Relaxed structures: CsLiCu2Br4

A uniaxial stress strained CsLiCu2Br4 along [100]. Positive strain is tensile. Indices refer to the conventional cell of the ordered crystal (I222). The atoms and the rest of the lattice relaxed, so that the only stress is the imposed one.

CsLiCu2Br4 (I222), relaxed in vdW-DF3-opt1 (Quantum ESPRESSO):
{"group": "I222", "cell": {"a": 6.55, "b": 8.213, "c": 8.837}, "sites": [["Br", "8k", 0.2292, 0.1699, 0.3334], ["Cs", "2a", 0, 0, 0], ["Cu", "4j", 0, 0.5, 0.1432], ["Li", "2c", 0, 0, 0.5]]}

CsLiCu2Br4 (I222), -1% uniaxial strain along [100], relaxed in r2SCAN (our DFT code):
{"group": "I222", "cell": {"a": 6.608, "b": 8.512, "c": 9.168}, "sites": [["Br", "8k", 0.2316, 0.1632, 0.3376], ["Cs", "2a", 0, 0, 0], ["Cu", "4j", 0, 0.5, 0.1382], ["Li", "2c", 0, 0, 0.5]]}

CsLiCu2Br4 (I222), -1% uniaxial strain along [100], relaxed in PBEsol (our DFT code):
{"group": "I222", "cell": {"a": 6.496, "b": 8.383, "c": 9.055}, "sites": [["Br", "8k", 0.231, 0.166, 0.3353], ["Cs", "2a", 0, 0, 0], ["Cu", "4j", 0, 0.5, 0.1386], ["Li", "2c", 0, 0, 0.5]]}

CsLiCu2Br4 (I222), -1% uniaxial strain along [100], relaxed in vdW-DF3-opt1 (Quantum ESPRESSO):
{"group": "I222", "cell": {"a": 6.484, "b": 8.251, "c": 8.865}, "sites": [["Br", "8k", 0.2283, 0.1706, 0.3338], ["Cs", "2a", 0, 0, 0], ["Cu", "4j", 0, 0.5, 0.1426], ["Li", "2c", 0, 0, 0.5]]}

CsLiCu2Br4 (I222), -0.5% uniaxial strain along [100], relaxed in r2SCAN (our DFT code):
{"group": "I222", "cell": {"a": 6.641, "b": 8.49, "c": 9.157}, "sites": [["Br", "8k", 0.232, 0.1629, 0.3374], ["Cs", "2a", 0, 0, 0], ["Cu", "4j", 0, 0.5, 0.1384], ["Li", "2c", 0, 0, 0.5]]}

CsLiCu2Br4 (I222), -0.5% uniaxial strain along [100], relaxed in PBEsol (our DFT code):
{"group": "I222", "cell": {"a": 6.528, "b": 8.361, "c": 9.043}, "sites": [["Br", "8k", 0.2314, 0.1657, 0.3352], ["Cs", "2a", 0, 0, 0], ["Cu", "4j", 0, 0.5, 0.1388], ["Li", "2c", 0, 0, 0.5]]}

CsLiCu2Br4 (I222), -0.5% uniaxial strain along [100], relaxed in vdW-DF3-opt1 (Quantum ESPRESSO):
{"group": "I222", "cell": {"a": 6.517, "b": 8.234, "c": 8.852}, "sites": [["Br", "8k", 0.2287, 0.1702, 0.3336], ["Cs", "2a", 0, 0, 0], ["Cu", "4j", 0, 0.5, 0.1429], ["Li", "2c", 0, 0, 0.5]]}

CsLiCu2Br4 (I222), +0.5% uniaxial strain along [100], relaxed in r2SCAN (our DFT code):
{"group": "I222", "cell": {"a": 6.708, "b": 8.446, "c": 9.135}, "sites": [["Br", "8k", 0.2329, 0.1622, 0.3371], ["Cs", "2a", 0, 0, 0], ["Cu", "4j", 0, 0.5, 0.1387], ["Li", "2c", 0, 0, 0.5]]}

CsLiCu2Br4 (I222), +0.5% uniaxial strain along [100], relaxed in PBEsol (our DFT code):
{"group": "I222", "cell": {"a": 6.594, "b": 8.319, "c": 9.021}, "sites": [["Br", "8k", 0.2323, 0.165, 0.335], ["Cs", "2a", 0, 0, 0], ["Cu", "4j", 0, 0.5, 0.1392], ["Li", "2c", 0, 0, 0.5]]}

CsLiCu2Br4 (I222), +0.5% uniaxial strain along [100], relaxed in vdW-DF3-opt1 (Quantum ESPRESSO):
{"group": "I222", "cell": {"a": 6.583, "b": 8.19, "c": 8.825}, "sites": [["Br", "8k", 0.2297, 0.1696, 0.3332], ["Cs", "2a", 0, 0, 0], ["Cu", "4j", 0, 0.5, 0.1434], ["Li", "2c", 0, 0, 0.5]]}

CsLiCu2Br4 (I222), +1% uniaxial strain along [100], relaxed in r2SCAN (our DFT code):
{"group": "I222", "cell": {"a": 6.741, "b": 8.425, "c": 9.125}, "sites": [["Br", "8k", 0.2334, 0.1618, 0.337], ["Cs", "2a", 0, 0, 0], ["Cu", "4j", 0, 0.5, 0.1389], ["Li", "2c", 0, 0, 0.5]]}

CsLiCu2Br4 (I222), +1% uniaxial strain along [100], relaxed in PBEsol (our DFT code):
{"group": "I222", "cell": {"a": 6.627, "b": 8.299, "c": 9.011}, "sites": [["Br", "8k", 0.2328, 0.1646, 0.3349], ["Cs", "2a", 0, 0, 0], ["Cu", "4j", 0, 0.5, 0.1393], ["Li", "2c", 0, 0, 0.5]]}

CsLiCu2Br4 (I222), +1% uniaxial strain along [100], relaxed in vdW-DF3-opt1 (Quantum ESPRESSO):
{"group": "I222", "cell": {"a": 6.615, "b": 8.169, "c": 8.813}, "sites": [["Br", "8k", 0.2301, 0.1694, 0.3331], ["Cs", "2a", 0, 0, 0], ["Cu", "4j", 0, 0.5, 0.1436], ["Li", "2c", 0, 0, 0.5]]}

CsLiCu2Br4 (I222), +1% uniaxial strain along [100], other dimensions held, relaxed in r2SCAN (our DFT code):
{"group": "I222", "cell": {"a": 6.741, "b": 8.468, "c": 9.146}, "sites": [["Br", "8k", 0.2337, 0.1612, 0.3373], ["Cs", "2a", 0, 0, 0], ["Cu", "4j", 0, 0.5, 0.1386], ["Li", "2c", 0, 0, 0.5]]}

CsLiCu2Br4 (I222), +1% uniaxial strain along [100], other dimensions held, relaxed in PBEsol (our DFT code):
{"group": "I222", "cell": {"a": 6.627, "b": 8.34, "c": 9.031}, "sites": [["Br", "8k", 0.2331, 0.164, 0.3352], ["Cs", "2a", 0, 0, 0], ["Cu", "4j", 0, 0.5, 0.139], ["Li", "2c", 0, 0, 0.5]]}

CsLiCu2Br4 (I222), +1% uniaxial strain along [100], other dimensions held, relaxed in vdW-DF3-opt1 (Quantum ESPRESSO):
{"group": "I222", "cell": {"a": 6.615, "b": 8.212, "c": 8.836}, "sites": [["Br", "8k", 0.2305, 0.1688, 0.3334], ["Cs", "2a", 0, 0, 0], ["Cu", "4j", 0, 0.5, 0.1433], ["Li", "2c", 0, 0, 0.5]]}
